Relaxed structures: Sn

The crystal structure of Sn was changed from Pm-3m to C2/m, R-3m or P21/m. The composition was held, and the atoms and the lattice relaxed within each structure's symmetry.

Sn (Pm-3m), started as Pm-3m, unstable to distortion according to a learned potential, relaxed in PBE (VASP):
{"group": "Pm-3m", "cell": {"a": 3.089}, "sites": [["Sn", "1b", 0.5, 0.5, 0.5]]}

Sn (Imma), relaxed in PBE (VASP):
{"group": "Imma", "cell": {"a": 5.745, "b": 6.116, "c": 3.229}, "sites": [["Sn", "4e", 0, 0.25, 0.0522]]}

Sn (Pmmn), relaxed in PBE (VASP):
{"group": "Pmmn", "origin": 2, "cell": {"a": 4.008, "b": 4.074, "c": 3.407}, "sites": [["Sn", "2b", 0.25, 0.75, 0.7379]]}
